Relaxed structures: AgPbTeF

Hydrostatic pressure was applied to AgPbTeF. The atoms and the lattice relaxed at each pressure.

AgPbTeF (P4/nmm), relaxed in r2SCAN (our DFT code):
{"group": "P4/nmm", "origin": 2, "cell": {"a": 4.272, "c": 9.941}, "sites": [["Ag", "2a", 0.25, 0.75, 0], ["F", "2b", 0.25, 0.75, 0.5], ["Pb", "2c", 0.25, 0.25, 0.6444], ["Te", "2c", 0.25, 0.25, 0.1991]]}

AgPbTeF (P4/nmm), relaxed in rev-vdW-DF2 (CP2K):
{"group": "P4/nmm", "origin": 2, "cell": {"a": 4.319, "c": 9.992}, "sites": [["Ag", "2a", 0.25, 0.75, 0], ["F", "2b", 0.25, 0.75, 0.5], ["Pb", "2c", 0.25, 0.25, 0.6457], ["Te", "2c", 0.25, 0.25, 0.1992]]}

AgPbTeF (P4/nmm), at 1.5 GPa, relaxed in r2SCAN (our DFT code):
{"group": "P4/nmm", "origin": 2, "cell": {"a": 4.245, "c": 9.81}, "sites": [["Ag", "2a", 0.25, 0.75, 0], ["F", "2b", 0.25, 0.75, 0.5], ["Pb", "2c", 0.25, 0.25, 0.6456], ["Te", "2c", 0.25, 0.25, 0.2006]]}

AgPbTeF (P4/nmm), at 1.5 GPa, relaxed in PBEsol (our DFT code):
{"group": "P4/nmm", "origin": 2, "cell": {"a": 4.199, "c": 9.645}, "sites": [["Ag", "2a", 0.25, 0.75, 0], ["F", "2b", 0.25, 0.75, 0.5], ["Pb", "2c", 0.25, 0.25, 0.6494], ["Te", "2c", 0.25, 0.25, 0.2003]]}

AgPbTeF (P4/nmm), at 1.5 GPa, relaxed in rev-vdW-DF2 (CP2K):
{"group": "P4/nmm", "origin": 2, "cell": {"a": 4.293, "c": 9.832}, "sites": [["Ag", "2a", 0.25, 0.75, 0], ["F", "2b", 0.25, 0.75, 0.5], ["Pb", "2c", 0.25, 0.25, 0.6471], ["Te", "2c", 0.25, 0.25, 0.201]]}

AgPbTeF (P4/nmm), at 3 GPa, relaxed in r2SCAN (our DFT code):
{"group": "P4/nmm", "origin": 2, "cell": {"a": 4.223, "c": 9.688}, "sites": [["Ag", "2a", 0.25, 0.75, 0], ["F", "2b", 0.25, 0.75, 0.5], ["Pb", "2c", 0.25, 0.25, 0.6468], ["Te", "2c", 0.25, 0.25, 0.202]]}

AgPbTeF (P4/nmm), at 3 GPa, relaxed in PBEsol (our DFT code):
{"group": "P4/nmm", "origin": 2, "cell": {"a": 4.183, "c": 9.506}, "sites": [["Ag", "2a", 0.25, 0.75, 0], ["F", "2b", 0.25, 0.75, 0.5], ["Pb", "2c", 0.25, 0.25, 0.6507], ["Te", "2c", 0.25, 0.25, 0.202]]}

AgPbTeF (P4/nmm), at 3 GPa, relaxed in rev-vdW-DF2 (CP2K):
{"group": "P4/nmm", "origin": 2, "cell": {"a": 4.273, "c": 9.683}, "sites": [["Ag", "2a", 0.25, 0.75, 0], ["F", "2b", 0.25, 0.75, 0.5], ["Pb", "2c", 0.25, 0.25, 0.6484], ["Te", "2c", 0.25, 0.25, 0.2027]]}

AgPbTeF (P4/nmm), at 6 GPa, relaxed in r2SCAN (our DFT code):
{"group": "P4/nmm", "origin": 2, "cell": {"a": 4.189, "c": 9.458}, "sites": [["Ag", "2a", 0.25, 0.75, 0], ["F", "2b", 0.25, 0.75, 0.5], ["Pb", "2c", 0.25, 0.25, 0.6489], ["Te", "2c", 0.25, 0.25, 0.2045]]}

AgPbTeF (P4/nmm), at 6 GPa, relaxed in PBEsol (our DFT code):
{"group": "P4/nmm", "origin": 2, "cell": {"a": 4.162, "c": 9.23}, "sites": [["Ag", "2a", 0.25, 0.75, 0], ["F", "2b", 0.25, 0.75, 0.5], ["Pb", "2c", 0.25, 0.25, 0.6531], ["Te", "2c", 0.25, 0.25, 0.2053]]}

AgPbTeF (P4/nmm), at 6 GPa, relaxed in rev-vdW-DF2 (CP2K):
{"group": "P4/nmm", "origin": 2, "cell": {"a": 4.246, "c": 9.387}, "sites": [["Ag", "2a", 0.25, 0.75, 0], ["F", "2b", 0.25, 0.75, 0.5], ["Pb", "2c", 0.25, 0.25, 0.651], ["Te", "2c", 0.25, 0.25, 0.2059]]}
